Relaxed structures: PdNiAuIn2

Films of PdNiAuIn2 with (11-20) faces were cut to different thicknesses. Each has the bulk's composition, and bare surfaces. The in-plane lattice was held at the bulk's, and all atoms relaxed.

The (11-20) surface of PdNiAuIn2 (P3m1), 4.4 Å film, relaxed in r2SCAN:
20
Lattice="10.7305 0 0 0 7.6658 0 0 0 15.1997" pbc="T T F"
In 0.284 1.394 6.233
In 4.877 1.096 6.355
Pd 4.675 3.806 6.38
In 7.391 3.82 6.406
In 8.906 6.319 6.496
Au 3.36 6.336 6.608
Au 1.87 4.053 6.681
Ni 0.704 6.422 6.724
Ni 10.043 3.896 6.828
Pd 6.175 6.298 6.763
Ni 10.043 0.063 8.371
Pd 6.175 2.465 8.436
Au 1.87 0.22 8.518
Ni 0.704 2.589 8.476
Au 3.36 2.503 8.591
In 8.906 2.486 8.704
In 4.877 4.929 8.845
Pd 4.675 7.639 8.819
In 7.391 7.653 8.794
In 0.284 5.226 8.967

The (11-20) surface of PdNiAuIn2 (P3m1), 4.4 Å film, relaxed in PBEsol:
20
Lattice="10.6519 0 0 0 7.6197 0 0 0 15.1997" pbc="T T F"
In 0.339 1.397 6.241
In 4.823 1.089 6.348
Pd 4.63 3.791 6.396
In 7.332 3.801 6.422
In 8.831 6.293 6.495
Au 3.327 6.286 6.632
Au 1.865 4.003 6.678
Ni 0.701 6.368 6.707
Pd 6.109 6.253 6.767
Ni 9.977 3.897 6.85
Ni 9.977 0.088 8.35
Pd 6.109 2.444 8.432
Au 1.865 0.193 8.521
Ni 0.701 2.558 8.493
Au 3.327 2.476 8.567
In 8.831 2.483 8.704
Pd 4.63 7.601 8.804
In 7.332 7.611 8.777
In 4.823 4.899 8.852
In 0.339 5.207 8.959

The (11-20) surface of PdNiAuIn2 (P3m1), 6.6 Å film, relaxed in r2SCAN:
30
Lattice="10.7305 0 0 0 7.6658 0 0 0 17.3994" pbc="T T F"
In 4.985 1.146 6.261
Pd 4.651 3.789 6.417
In 7.35 3.785 6.411
In 8.961 6.352 6.425
In 0.31 1.361 6.451
Au 3.344 6.326 6.6
Pd 6.217 6.33 6.601
Ni 9.97 3.788 6.718
Au 1.827 4.014 6.671
Ni 0.753 6.486 6.662
Pd 4.623 0.05 8.7
Au 1.868 0.124 8.7
Pd 6.157 2.521 8.7
In 8.891 2.461 8.7
Ni 0.736 2.631 8.7
Au 3.33 2.585 8.7
In 5.031 5.054 8.7
In 0.114 5.161 8.7
In 7.36 7.646 8.7
Ni 10.014 7.665 8.7
Ni 9.97 3.788 10.682
Au 1.827 4.014 10.728
Ni 0.753 6.486 10.737
Au 3.344 6.326 10.8
Pd 6.217 6.33 10.799
In 0.31 1.361 10.949
Pd 4.651 3.789 10.983
In 7.35 3.785 10.988
In 8.961 6.352 10.974
In 4.985 1.146 11.138

The (11-20) surface of PdNiAuIn2 (P3m1), 6.6 Å film, relaxed in PBEsol:
30
Lattice="10.6519 0 0 0 7.6197 0 0 0 17.3994" pbc="T T F"
In 4.911 1.145 6.279
Pd 4.605 3.777 6.423
In 7.292 3.761 6.431
In 8.884 6.323 6.439
In 0.348 1.356 6.458
Au 3.317 6.288 6.617
Pd 6.151 6.289 6.61
Ni 9.911 3.787 6.726
Au 1.836 3.973 6.685
Ni 0.75 6.431 6.651
Pd 4.593 0.041 8.7
Ni 9.945 0.015 8.7
Au 1.864 0.103 8.7
Pd 6.099 2.496 8.7
In 8.824 2.456 8.7
Ni 0.731 2.613 8.7
Au 3.307 2.555 8.7
In 4.977 5.015 8.7
In 0.145 5.141 8.7
In 7.305 7.6 8.7
Ni 9.911 3.787 10.673
Au 1.836 3.973 10.714
Ni 0.75 6.431 10.749
Au 3.317 6.288 10.782
Pd 6.151 6.289 10.79
In 0.348 1.356 10.941
Pd 4.605 3.777 10.976
In 7.292 3.761 10.968
In 8.884 6.323 10.96
In 4.911 1.145 11.12

The (11-20) surface of PdNiAuIn2 (P3m1), 8.8 Å film, relaxed in r2SCAN:
40
Lattice="10.7305 0 0 0 7.6658 0 0 0 19.599" pbc="T T F"
In 4.961 1.159 6.207
In 0.34 1.335 6.429
Pd 4.684 3.801 6.389
In 7.382 3.792 6.405
In 8.943 6.331 6.442
Au 3.312 6.328 6.573
Pd 6.199 6.326 6.574
Au 1.868 3.993 6.693
Ni 0.718 6.418 6.707
Ni 10.023 3.856 6.77
Pd 4.61 0.031 8.618
Ni 0.749 2.616 8.637
Ni 9.976 7.634 8.629
Au 1.845 0.09 8.738
Pd 6.176 2.544 8.677
In 8.907 2.526 8.709
Au 3.336 2.565 8.729
In 5.009 5.072 8.691
In 7.338 7.654 8.667
In 0.196 5.142 8.845
In 0.196 1.309 10.754
In 5.009 1.239 10.908
In 7.338 3.821 10.932
Au 1.845 3.923 10.861
Au 3.336 6.398 10.871
Pd 6.176 6.377 10.922
In 8.907 6.359 10.89
Ni 9.976 3.801 10.97
Pd 4.61 3.864 10.981
Ni 0.749 6.449 10.962
Ni 10.023 0.023 12.829
Au 1.868 0.16 12.906
Ni 0.718 2.585 12.892
Au 3.312 2.495 13.026
Pd 6.199 2.493 13.025
In 8.943 2.498 13.157
In 0.34 5.168 13.17
Pd 4.684 7.634 13.21
In 7.382 7.625 13.194
In 4.961 4.992 13.392

The (11-20) surface of PdNiAuIn2 (P3m1), 8.8 Å film, relaxed in PBEsol:
40
Lattice="10.6519 0 0 0 7.6197 0 0 0 19.599" pbc="T T F"
In 4.892 1.164 6.239
In 0.391 1.319 6.443
Pd 4.634 3.796 6.402
In 7.322 3.775 6.434
In 8.865 6.307 6.469
Au 3.284 6.292 6.596
Pd 6.132 6.288 6.594
Au 1.872 3.953 6.701
Ni 0.715 6.352 6.702
Ni 9.962 3.858 6.789
Pd 4.575 0.023 8.628
Ni 0.744 2.604 8.637
Ni 9.907 7.599 8.632
Au 1.842 0.071 8.74
Au 3.311 2.54 8.726
Pd 6.117 2.521 8.67
In 8.842 2.512 8.713
In 4.95 5.037 8.701
In 7.28 7.606 8.686
In 0.23 5.119 8.854
In 0.23 1.309 10.745
In 4.95 1.227 10.898
In 7.28 3.796 10.913
Au 1.842 3.881 10.859
Au 3.311 6.35 10.873
Pd 6.117 6.331 10.929
In 8.842 6.322 10.886
Pd 4.575 3.833 10.971
Ni 9.907 3.789 10.967
Ni 0.744 6.414 10.962
Ni 9.962 0.048 12.81
Au 1.872 0.143 12.898
Ni 0.715 2.542 12.897
Au 3.284 2.482 13.003
Pd 6.132 2.478 13.005
In 8.865 2.498 13.13
In 0.391 5.129 13.156
Pd 4.634 7.606 13.197
In 7.322 7.585 13.165
In 4.892 4.974 13.36
